Relaxed structures: Ba2MgBi2

Films of Ba2MgBi2 with (110) faces were cut to different thicknesses. Each has the bulk's composition, and bare surfaces. Indices refer to the conventional cell of the ordered crystal (Cmc21). The in-plane lattice was held at the bulk's, and all atoms relaxed.

The (110) surface of Ba2MgBi2 (Cmc21), 4.8 Å film, relaxed in HSE06:
10
Lattice="8.6346 0 0 0 9.6732 0 0 0 17.4881" pbc="T T F"
Ba 4.357 9.371 6.621
Bi 6.562 6.858 6.832
Ba 1.034 5.859 7.933
Mg 7.757 9.17 7.98
Bi 6.181 1.934 8.497
Bi 1.864 9.043 8.991
Mg 3.439 1.807 9.508
Ba 5.351 5.118 9.555
Bi 2.245 4.119 10.656
Ba 0.039 1.606 10.868

The (110) surface of Ba2MgBi2 (Cmc21), 4.8 Å film, relaxed in PBEsol:
10
Lattice="8.4881 0 0 0 9.5605 0 0 0 17.4881" pbc="T T F"
Ba 4.261 9.273 6.637
Bi 6.42 6.753 6.838
Ba 1.03 5.755 7.899
Mg 7.634 9.049 7.989
Bi 6.107 1.971 8.434
Bi 1.863 8.878 9.054
Mg 3.39 1.8 9.499
Ba 5.274 5.094 9.589
Bi 2.176 4.096 10.65
Ba 0.017 1.576 10.851

The (110) surface of Ba2MgBi2 (Cmc21), 4.8 Å film, relaxed in r2SCAN:
10
Lattice="8.6291 0 0 0 9.7063 0 0 0 17.4881" pbc="T T F"
Ba 4.346 9.407 6.599
Bi 6.553 6.886 6.849
Ba 1.055 5.884 7.914
Mg 7.746 9.202 7.989
Bi 6.174 1.933 8.502
Bi 1.86 9.082 8.986
Mg 3.432 1.813 9.499
Ba 5.369 5.131 9.574
Bi 2.238 4.128 10.639
Ba 0.032 1.607 10.889

The (110) surface of Ba2MgBi2 (Cmc21), 9.6 Å film, relaxed in HSE06:
20
Lattice="8.6346 0 0 0 9.6732 0 0 0 22.2851" pbc="T T F"
Ba 4.516 9.211 6.543
Bi 6.575 6.669 7.065
Ba 1.226 6.14 7.659
Bi 6.053 1.871 8.39
Mg 3.183 2.243 8.659
Bi 1.805 9.313 8.836
Mg 7.342 8.807 8.851
Ba 5.75 5.059 10.02
Bi 2.371 4.354 10.404
Ba 0.009 1.956 10.839
Ba 4.327 0.652 11.446
Bi 6.688 7.926 11.881
Ba 1.433 7.222 12.265
Bi 6.123 2.967 13.449
Mg 3.024 3.474 13.434
Mg 7.5 0.365 13.626
Bi 1.735 0.736 13.895
Ba 5.543 6.141 14.626
Bi 2.258 5.612 15.22
Ba 0.199 3.07 15.742

The (110) surface of Ba2MgBi2 (Cmc21), 9.6 Å film, relaxed in PBEsol:
20
Lattice="8.4881 0 0 0 9.5605 0 0 0 22.2851" pbc="T T F"
Ba 4.426 9.09 6.584
Bi 6.431 6.537 7.106
Ba 1.224 6.033 7.668
Bi 5.983 1.849 8.398
Mg 3.112 2.227 8.637
Mg 7.209 8.663 8.899
Bi 1.792 9.158 8.892
Ba 5.675 4.977 10.064
Bi 2.313 4.312 10.417
Ba 0.006 1.904 10.859
Ba 4.25 0.673 11.426
Bi 6.557 7.825 11.868
Ba 1.431 7.161 12.221
Bi 6.036 2.98 13.393
Mg 2.965 3.475 13.386
Mg 7.356 0.351 13.649
Bi 1.739 0.728 13.887
Ba 5.468 6.105 14.617
Bi 2.187 5.6 15.179
Ba 0.182 3.047 15.701

The (110) surface of Ba2MgBi2 (Cmc21), 9.6 Å film, relaxed in r2SCAN:
20
Lattice="8.6291 0 0 0 9.7063 0 0 0 22.2851" pbc="T T F"
Ba 4.512 9.247 6.518
Bi 6.565 6.697 7.077
Ba 1.243 6.163 7.635
Bi 6.044 1.868 8.394
Mg 3.174 2.253 8.65
Bi 1.802 9.347 8.831
Mg 7.338 8.833 8.863
Ba 5.76 5.066 10.029
Bi 2.365 4.373 10.394
Ba 0.003 1.97 10.839
Ba 4.317 0.647 11.446
Bi 6.68 7.95 11.891
Ba 1.446 7.256 12.256
Mg 3.023 3.49 13.422
Bi 6.117 2.976 13.454
Mg 7.488 0.364 13.635
Bi 1.729 0.749 13.891
Ba 5.557 6.16 14.65
Bi 2.251 5.626 15.208
Ba 0.197 3.076 15.767

The (110) surface of Ba2MgBi2 (Cmc21), 14.4 Å film, relaxed in HSE06:
30
Lattice="8.6346 0 0 0 9.6732 0 0 0 27.0821" pbc="T T F"
Ba 4.516 9.223 6.532
Bi 6.53 6.66 7.073
Ba 1.177 6.154 7.59
Bi 6.044 1.879 8.387
Mg 3.173 2.213 8.694
Bi 1.808 9.286 8.84
Mg 7.317 8.769 8.891
Ba 5.729 5.084 10.073
Bi 2.255 4.378 10.333
Ba 8.581 1.846 10.923
Ba 4.406 0.588 11.413
Bi 6.818 7.961 11.913
Ba 1.535 7.303 12.185
Mg 3.059 3.602 13.09
Bi 6.089 3.066 13.245
Bi 1.772 0.846 13.837
Mg 7.376 0.309 13.992
Ba 5.852 6.282 14.897
Bi 2.501 5.623 15.169
Ba 0.089 3.324 15.669
Ba 4.264 2.065 16.159
Bi 6.572 9.206 16.749
Ba 1.411 8.501 17.009
Bi 6.125 4.298 18.242
Mg 2.999 4.816 18.191
Mg 7.491 1.699 18.388
Bi 1.727 2.033 18.695
Ba 5.494 7.431 19.492
Bi 2.213 6.925 20.009
Ba 0.199 4.361 20.55

The (110) surface of Ba2MgBi2 (Cmc21), 14.4 Å film, relaxed in PBEsol:
30
Lattice="8.4881 0 0 0 9.5605 0 0 0 27.0821" pbc="T T F"
Ba 4.428 9.108 6.589
Bi 6.389 6.533 7.12
Ba 1.177 6.05 7.606
Bi 5.977 1.853 8.42
Mg 3.105 2.195 8.695
Mg 7.192 8.626 8.949
Bi 1.794 9.13 8.909
Ba 5.643 5.008 10.116
Bi 2.192 4.343 10.352
Ba 8.438 1.806 10.951
Ba 4.325 0.592 11.415
Bi 6.682 7.838 11.927
Ba 1.53 7.221 12.187
Mg 2.993 3.568 13.09
Bi 6 3.043 13.238
Bi 1.756 0.823 13.844
Mg 7.237 0.298 13.992
Ba 5.774 6.206 14.895
Bi 2.438 5.589 15.155
Ba 0.081 3.274 15.667
Ba 4.194 2.06 16.131
Bi 6.436 9.084 16.73
Ba 1.399 8.419 16.967
Mg 2.947 4.8 18.133
Bi 6.038 4.297 18.173
Mg 7.35 1.671 18.387
Bi 1.733 2.012 18.662
Ba 5.421 7.376 19.476
Bi 2.145 6.893 19.962
Ba 0.184 4.318 20.493

The (110) surface of Ba2MgBi2 (Cmc21), 14.4 Å film, relaxed in r2SCAN:
30
Lattice="8.6291 0 0 0 9.7063 0 0 0 27.0821" pbc="T T F"
Ba 4.514 9.257 6.501
Bi 6.526 6.687 7.074
Ba 1.197 6.172 7.561
Bi 6.036 1.874 8.384
Mg 3.164 2.223 8.678
Bi 1.805 9.32 8.827
Mg 7.318 8.794 8.893
Ba 5.74 5.092 10.07
Bi 2.252 4.395 10.322
Ba 8.571 1.858 10.917
Ba 4.393 0.584 11.408
Bi 6.804 7.983 11.918
Ba 1.541 7.336 12.172
Mg 3.055 3.623 13.084
Bi 6.08 3.071 13.245
Bi 1.765 0.854 13.837
Mg 7.369 0.302 13.998
Ba 5.856 6.295 14.91
Bi 2.489 5.649 15.164
Ba 0.078 3.34 15.674
Ba 4.256 2.067 16.165
Bi 6.566 9.236 16.76
Ba 1.426 8.539 17.012
Mg 3.003 4.837 18.189
Bi 6.12 4.311 18.256
Mg 7.479 1.701 18.404
Bi 1.721 2.051 18.698
Ba 5.511 7.459 19.521
Bi 2.212 6.944 20.008
Ba 0.199 4.374 20.581

The (110) surface of Ba2MgBi2 (Cmc21), 19.2 Å film, relaxed in HSE06:
40
Lattice="8.6346 0 0 0 9.6732 0 0 0 31.8791" pbc="T T F"
Ba 4.508 9.224 6.513
Bi 6.522 6.66 7.057
Ba 1.167 6.15 7.577
Bi 6.039 1.883 8.362
Mg 3.167 2.214 8.676
Bi 1.797 9.29 8.82
Mg 7.306 8.772 8.874
Ba 5.721 5.085 10.061
Bi 2.25 4.374 10.326
Ba 8.571 1.848 10.917
Ba 4.408 0.599 11.389
Bi 6.801 7.961 11.892
Ba 1.51 7.315 12.132
Mg 3.045 3.582 13.088
Bi 6.088 3.081 13.224
Bi 1.785 0.837 13.82
Mg 7.386 0.279 13.985
Ba 5.822 6.32 14.919
Bi 2.386 5.641 15.11
Ba 0.015 3.204 15.762
Ba 4.333 2.011 16.117
Bi 6.703 9.247 16.769
Ba 1.504 8.569 16.96
Mg 3.068 4.936 17.894
Bi 6.103 4.378 18.059
Bi 1.771 2.134 18.655
Mg 7.362 1.633 18.791
Ba 5.828 7.573 19.747
Bi 2.483 6.927 19.987
Ba 0.091 4.616 20.49
Ba 4.253 3.367 20.962
Bi 6.567 0.841 21.553
Ba 1.403 0.13 21.818
Mg 2.989 6.116 23.005
Bi 6.114 5.598 23.059
Mg 7.484 3.001 23.203
Bi 1.722 3.332 23.517
Ba 5.484 8.738 24.302
Bi 2.205 8.228 24.823
Ba 0.191 5.665 25.366

The (110) surface of Ba2MgBi2 (Cmc21), 19.2 Å film, relaxed in PBEsol:
40
Lattice="8.4881 0 0 0 9.5605 0 0 0 31.8791" pbc="T T F"
Ba 4.422 9.096 6.586
Bi 6.383 6.521 7.12
Ba 1.168 6.035 7.611
Bi 5.974 1.847 8.412
Mg 3.102 2.185 8.692
Mg 7.181 8.618 8.947
Bi 1.785 9.124 8.903
Ba 5.637 4.998 10.12
Bi 2.19 4.325 10.361
Ba 8.429 1.796 10.962
Ba 4.326 0.597 11.41
Bi 6.663 7.83 11.924
Ba 1.504 7.223 12.148
Mg 2.981 3.541 13.109
Bi 6 3.05 13.24
Bi 1.768 0.804 13.845
Mg 7.247 0.262 14.003
Ba 5.736 6.24 14.927
Bi 2.321 5.602 15.107
Ba 0.013 3.159 15.764
Ba 4.257 1.995 16.115
Bi 6.565 9.113 16.772
Ba 1.492 8.474 16.952
Mg 3.003 4.893 17.876
Bi 6.012 4.35 18.034
Bi 1.756 2.105 18.639
Mg 7.225 1.613 18.77
Ba 5.748 7.492 19.731
Bi 2.419 6.885 19.956
Ba 0.082 4.558 20.469
Ba 4.185 3.358 20.917
Bi 6.434 0.829 21.518
Ba 1.393 0.156 21.76
Mg 2.937 6.097 22.932
Bi 6.029 5.59 22.976
Mg 7.346 2.97 23.187
Bi 1.73 3.308 23.467
Ba 5.412 8.68 24.268
Bi 2.139 8.194 24.759
Ba 0.178 5.619 25.293

The (110) surface of Ba2MgBi2 (Cmc21), 19.2 Å film, relaxed in r2SCAN:
40
Lattice="8.6291 0 0 0 9.7063 0 0 0 31.8791" pbc="T T F"
Ba 4.507 9.251 6.477
Bi 6.519 6.682 7.053
Ba 1.187 6.162 7.542
Bi 6.031 1.873 8.353
Mg 3.158 2.219 8.654
Bi 1.796 9.318 8.801
Mg 7.309 8.792 8.869
Ba 5.732 5.088 10.052
Bi 2.247 4.385 10.31
Ba 8.56 1.855 10.905
Ba 4.396 0.593 11.379
Bi 6.789 7.981 11.891
Ba 1.519 7.343 12.114
Mg 3.039 3.601 13.079
Bi 6.079 3.084 13.219
Bi 1.779 0.842 13.815
Mg 7.38 0.269 13.986
Ba 5.827 6.333 14.921
Bi 2.376 5.665 15.103
Ba 0.008 3.219 15.759
Ba 4.323 2.014 16.12
Bi 6.691 9.274 16.776
Ba 1.513 8.607 16.958
Mg 3.066 4.964 17.893
Bi 6.094 4.391 18.065
Bi 1.764 2.149 18.66
Mg 7.353 1.632 18.8
Ba 5.833 7.596 19.765
Bi 2.474 6.958 19.988
Ba 0.081 4.64 20.5
Ba 4.246 3.378 20.974
Bi 6.562 0.848 21.569
Ba 1.418 0.145 21.827
Mg 2.994 6.147 23.01
Bi 6.111 5.621 23.078
Mg 7.473 3.014 23.225
Bi 1.717 3.36 23.526
Ba 5.502 8.777 24.337
Bi 2.205 8.258 24.826
Ba 0.192 5.689 25.402
